Relaxed structures: RbCl

In RbCl, every Cl atom was replaced by Br or I. Each began in the structure of RbCl, and the atoms and the lattice relaxed within its symmetry.

RbBr (Fm-3m), relaxed in PBE+D3(BJ) (CP2K):
{"group": "Fm-3m", "cell": {"a": 6.913}, "sites": [["Br", "4b", 0, 0, 0.5], ["Rb", "4a", 0, 0, 0]]}

RbI (Fm-3m), relaxed in LAK (VASP):
{"group": "Fm-3m", "cell": {"a": 7.365}, "sites": [["I", "4b", 0, 0, 0.5], ["Rb", "4a", 0, 0, 0]]}

RbI (Fm-3m), relaxed in PBE+D3(BJ) (CP2K):
{"group": "Fm-3m", "cell": {"a": 7.359}, "sites": [["I", "4b", 0, 0, 0.5], ["Rb", "4a", 0, 0, 0]]}

RbBr (Fm-3m), held on the lattice of RbCl, relaxed in r2SCAN (VASP):
{"group": "Fm-3m", "cell": {"a": 6.611}, "sites": [["Br", "4b", 0, 0, 0.5], ["Rb", "4a", 0, 0, 0]]}

RbBr (Fm-3m), held on the lattice of RbCl, relaxed in LAK (VASP):
{"group": "Fm-3m", "cell": {"a": 6.558}, "sites": [["Br", "4b", 0, 0, 0.5], ["Rb", "4a", 0, 0, 0]]}

RbBr (Fm-3m), held on the lattice of RbCl, relaxed in PBE+D3(BJ) (CP2K):
{"group": "Fm-3m", "cell": {"a": 6.613}, "sites": [["Br", "4b", 0, 0, 0.5], ["Rb", "4a", 0, 0, 0]]}
